Relaxed structures: AlP

One point defect at a time was put into AlP: Al vacancy; Li interstitial. The perfect cell has 32 atoms. Its lattice was held, and the atoms relaxed.

A neutral Al vacancy in AlP (F-43m), 32-atom cell, spin-polarized, relaxed in PBEsol (Quantum ESPRESSO):
{"group": "I-43m", "cell": {"a": 10.935}, "sites": [["Al", "6b", 0, 0, 0.5], ["Al", "24g", 0.0001, 0.2472, 0.7528], ["P", "8c", 0.12, 0.12, 0.12], ["P", "24g", 0.1249, 0.3741, 0.3741]]}

A neutral Li interstitial in AlP (F-43m), 32-atom cell, relaxed in PBEsol (Quantum ESPRESSO):
{"group": "I-43m", "cell": {"a": 10.935}, "sites": [["Al", "8c", 0.2484, 0.2484, 0.2484], ["Al", "12d", 0, 0.25, 0.5], ["Al", "12e", 0, 0, 0.2555], ["Li", "2a", 0, 0, 0], ["P", "8c", 0.1259, 0.1259, 0.8741], ["P", "24g", 0.1238, 0.3743, 0.6257]]}
